Crystal record: WPdSi (Cm)

This crystal was built from WGeSi (Cm; itself made from WSi2 by substitution) by replacing Ge by Pd.

VASP relaxed the cell in r2SCAN, with PBE PAW potentials (Si, Pd, W_sv), a 500 eV cutoff, Gaussian smearing of 0.1 eV. A copy was also relaxed with PBEsol (GPAW), the machine-learned potential PET-OMAD-S and LDA (VASP).

Computing times, on virtual CPUs of a shared Intel Xeon server
Method | k-points | One run
r2SCAN (VASP) | 10×10×3 | not given
PBEsol (GPAW) | 10×10×3 | 6.3 min on 8 CPUs
LDA (VASP) | 10×10×3 | not given
revTPSS (VASP) | 10×10×3 | not given
PET-OMAD-S | n/a | under 1 s on 1 CPU
One run is the wall time to compute the 12-atom cell from scratch, at fixed geometry with those k-points, plus any analysis of its bands, orbitals and charges, which differs between methods.

An atom moved by 0.9 Å as the cell relaxed, so its bonds may not be those that it was built with. The cell's proportions changed by 35% as it relaxed. The density of states is a broadened average over interpolated bands, and can be 20% or more from the value at the Fermi level itself.

The crystal is monoclinic (Cm). Its primitive cell in extended XYZ format, in Å:
12
Lattice="-1.3927 -4.7821 -0.3265 1.3927 -4.7821 -0.3265 0 5.0329 13.3622" pbc="T T T"
Si 0 -7.429 0.449
Si 0 -4.559 1.997
Si 0 -7.548 4.528
Si 0 -5.604 8.47
Pd 0 -4.801 4.438
Pd 0 0.821 7.384
Pd 0 -0.385 10.819
Pd 0 2.055 12.062
W 0 -0.394 0.251
W 0 -2.001 2.854
W 0 -1.659 6.731
W 0 -2.981 9.265

Method | Formation energy (eV/atom) | Volume per atom (Å³) | Bulk modulus (GPa) | Density of states within 0.4 eV of E_F (states/eV per atom)
r2SCAN | −0.056 | 14.45 | n/a | 0.52
PBEsol | −0.159 | 14.29 | n/a | 0.56
PET-OMAD-S | −0.190 | 14.29 | 225 | n/a
LDA | −0.163 | 14.02 | n/a | 0.55

It has no band gap in r2SCAN, and the states at the Fermi level are mainly W d and Pd d.

At 0 K, PET-OMAD-S finds no imaginary vibration in a supercell of 48 atoms.